ZnMnF4 (P4/mmm)

This crystal was modelled from CaMnF4 (I4/mcm) by replacing Ca by Zn.

The geometry is from PBE (our DFT code, 420 eV cutoff) under symmetry constraints. Single-point runs followed with local-orbital PBEsol+U (SIESTA; U = 3.5 eV on Mn 3d). Values from the machine-learned potential CHGNet 0.3.0 follow a separate relaxation.

Computing times, on virtual CPUs of a shared Intel Xeon (Granite Rapids) server
Method | k-points | One run
PBE (our DFT code) | 7×7×7 | 88 s on 1 CPU
PBEsol+U (SIESTA) | 7×7×7 | not given
r2SCAN+rVV10 (our DFT code) | 7×7×7 | 1.9 min on 2 CPUs
CHGNet 0.3.0 | n/a | under 1 s on 1 CPU
One run is the wall time to compute the 12-atom cell from scratch, at fixed geometry with those k-points, plus any analysis of its bands, orbitals and charges, which differs between methods.

A machine-learned potential finds that this structure, once disturbed, distorts and gains at least 47 meV per atom. The formation energy's elemental references include antiferromagnetic fcc Mn. Bulk ZnMnF4 was computed with parallel spins. At its relaxed geometry under PBE, the lower of two antiparallel starts ends within 15 meV per magnetic atom, so the true order is left open.

data_ZnMnF4
_symmetry_space_group_name_H-M 'P4/mmm'
_symmetry_Int_Tables_number 123
_cell_length_a 3.642
_cell_length_b 3.642
_cell_length_c 5.167
_cell_angle_alpha 90
_cell_angle_beta 90
_cell_angle_gamma 90
loop_
_atom_site_label
_atom_site_fract_x
_atom_site_fract_y
_atom_site_fract_z
F1 0 0.5 0.2552
Zn1 0 0 0.5
Mn1 0.5 0.5 0

Mn has 8 F at 2.25 Å; Zn has 8 F at 2.22 Å.

Property | Method and value
Band gap (eV) | PBE gives 1.26, PBEsol+U gives 2.46
Formation energy (eV/atom) | PBE gives −2.208
Spin moment per atom (μB) | PBE gives 0.83, PBEsol+U gives 0.83
Volume per atom (Å³) | PBE gives 11.42, CHGNet 0.3.0 gives 11.53
Harmonic-mean electron mass (m_e) | PBE gives 0.433

In PBE the valence edge is mainly Mn d and F p; the conduction edge is mainly Zn s and F s.

At 0 K, PBE finds it unstable, with imaginary vibration at the zone centre (down to 168i cm⁻¹).